Crystal record: InAl2NP2 (Cm)

InAl2NP2 was built from InGa2NSb2 (Cm; itself made from GaSb by substitution) by replacing Ga by Al, then replacing Sb by P.

r2SCAN: meta-GGA DFT, gave the structure
HSE06: hybrid DFT, relaxed for itself
PBEsol: plane-wave DFT, relaxed for itself

Computing times, on virtual CPUs of a shared AMD EPYC server
Method | k-points | One run
r2SCAN | 11×6×11 | 2.2 min on 1 CPU
PBEsol | 11×6×11 | 88 s on 1 CPU
r2SCAN+SOC | 11×6×11 | 2.4 min on 2 CPUs
HISS | 9×5×9 | 89 s on 4 CPUs
HSE06 | 9×5×9 | 80 s on 4 CPUs
One run is the wall time to compute the 6-atom cell from scratch, at fixed geometry with those k-points, plus any analysis of its bands, orbitals and charges, which differs between methods.

The cell's proportions changed by 53% as it relaxed. The formation energy's elemental references include orthorhombic P. The hardness isn't simulated, but is estimated as 0.151 times the shear modulus, by Teter's empirical rule. In tests on known covalent crystals, that was typically within 20% of the measured hardness, and at times 50% off. It leaves out the hardening of real samples by alloying, dopants and other defects. The density of states is a broadened average over interpolated bands, and can be 20% or more from the value at the Fermi level itself.

The crystal is monoclinic (Cm). Its primitive cell in POSCAR format:
InAl2NP2
1.0
0 3.6593 0
-2.1589 0 4.7379
6.1854 -1.8297 0.1
N Al In P
1 2 1 2
Direct
0.8462 0.1154 0.6924
0.9767 0.0128 0.9534
0.3387 0.2823 0.6774
0.6849 0.7167 0.3699
0.4851 0.7444 0.9702
0.1684 0.3785 0.3367

At 0 K, r2SCAN finds no imaginary vibration at the zone centre.

Property | r2SCAN | HSE06 | PBEsol
Band gap (eV) | 0.46 | 0.79 | 0.00
Formation energy (eV/atom) | −0.617 | −0.554 | −0.485
Volume per atom (Å³) | 18.00 | 17.93 | 17.87
Bulk modulus (GPa) | n/a | 104 | 99
Vickers hardness estimate (GPa) | n/a | 8.4 | 7.4
Density of states at E_F (states/eV per atom) | n/a | n/a | 0.02

In r2SCAN the valence edge is mainly P p. The hybrid HISS in a DFT program disagrees on the band gap, giving 1.15 eV. The machine-learned potential SevenNet-0 disagrees on the Vickers hardness estimate, giving 5.1 GPa.